Computed properties of TiPb2S4Se2 (P-3m1)

TiPb2S4Se2 was derived from TiSn2S4Se2 (P-3m1; itself made from SnS2 by substitution) by replacing Sn by Pb.

The geometry is from PBE+D3(BJ) (GPAW, 550 eV cutoff) under symmetry constraints.

Computing times, on virtual CPUs of a shared server
Method | k-points | One run
PBE+D3(BJ) (GPAW) | 11×11×2 | 3.1 min on 2 CPUs
r2SCAN+rVV10 (VASP) | 11×11×2 | not given
HSEsol (VASP) | 6×6×1 | not given
One run is the wall time to compute the 9-atom cell from scratch, at fixed geometry with those k-points, plus any analysis of its bands, orbitals and charges, which differs between methods.

A machine-learned potential finds that this structure, once disturbed, distorts and gains at least 70 meV per atom. The density of states is a broadened average over interpolated bands, and can be 20% or more from the value at the Fermi level itself. The formation energy's elemental references include the S8 molecule.

The crystal is trigonal (P-3m1). Its primitive cell in extended XYZ format, in Å:
9
Lattice="1.8379 -3.1833 0 1.8379 3.1833 0 0 0 17.2403" pbc="T T T"
S 1.838 -1.061 1.291
S 1.838 1.061 3.947
S 1.838 -1.061 13.293
S 1.838 1.061 15.949
Ti 0 0 0
Se 1.838 -1.061 7.633
Se 1.838 1.061 9.607
Pb 0 0 5.541
Pb 0 0 11.699

Property | PBE+D3(BJ)
Formation energy (eV/atom) | −0.456
Volume per atom (Å³) | 22.41
Density of states at E_F (states/eV per atom) | 0.45

It has no band gap in PBE+D3(BJ), and the states at the Fermi level are mainly Se p and S p.